Orthorhombic Pt2CdZn from first principles

Pt2CdZn was derived from Pt2AgZn (Pmmm) by replacing Ag by Cd.

Structure relaxed by r2SCAN in our DFT code. Relaxed separately: the hybrid HSE06 (our DFT code).

Computing times, on virtual CPUs of a shared AMD EPYC server
Method | k-points | One run
r2SCAN (our DFT code) | 13×10×6 | 53 s on 1 CPU
SCAN (VASP) | 13×10×6 | not given
MS0 (VASP) | 13×10×6 | not given
HSE06 (our DFT code) | 11×8×5 | 43 s on 4 CPUs
HSEsol+SOC (our DFT code) | 11×8×5 | 71 s on 12 CPUs
One run is the wall time to compute the 4-atom cell from scratch, at fixed geometry with those k-points, plus any analysis of its bands, orbitals and charges, which differs between methods.

The plasma energy is the unscreened one, from the bands' slopes on the Fermi surface, which was sampled on a fine grid of its own, and not on the k-mesh. It is not the plasmon's energy, which is shifted by transitions between bands. Among metals that have been measured, Drude fits to optical data mostly come within 10% of such values for simple and noble metals. They are up to about 40% lower for transition metals and their compounds, and lower still for strongly correlated ones. The mean over directions is a root mean square. Spin-orbit coupling can matter with Pt: in tests on metals with 5d elements, it lowered the plasma energy by 5% typically and 17% at most. The resistivity is only the part that phonons cause in a perfect, ordered crystal, by the Boltzmann equation with harmonic phonons and no thermal expansion. In tests, half of 74 compounds measured 1.1 to 2 times r2SCAN's value, or 1.2 to 2.1 times PBEsol's, in part from their defects. A quarter measured more, carbides often several times as much, and a few about a third less than was computed. Spin-orbit coupling is left out, and can matter with Pt: in tests with Ta, W, Re, Ir and Pt, leaving it out put the resistivity 4 to 36% low. The mean over directions is the inverse of the mean conductivity, and is near a polycrystal's value. HSE06 tends to make a metal's bands too wide and its moments too large, so a GGA is often nearer to measurement.

Formation energy (eV/atom): r2SCAN gives −0.486, HSE06 gives −0.574
Volume per atom (Å³): r2SCAN gives 15.65, HSE06 gives 15.74
Resistivity from phonons at 300 K (mean over directions), in μΩ cm: r2SCAN gives 3.71
Drude plasma energy (mean over directions), in eV: r2SCAN gives 6.97

It has no band gap in r2SCAN. It has none in HSE06 or HSEsol+SOC either.

At 0 K, r2SCAN finds no imaginary vibration in a supercell of 160 atoms.

{"space_group": "Pmmm (No. 47)", "abc_angstrom": [2.919, 3.586, 5.982], "angles": [90, 90, 90], "sites": [["Zn", "1h", 0.5, 0.5, 0.5], ["Cd", "1f", 0.5, 0.5, 0], ["Pt", "2q", 0, 0, 0.269]]}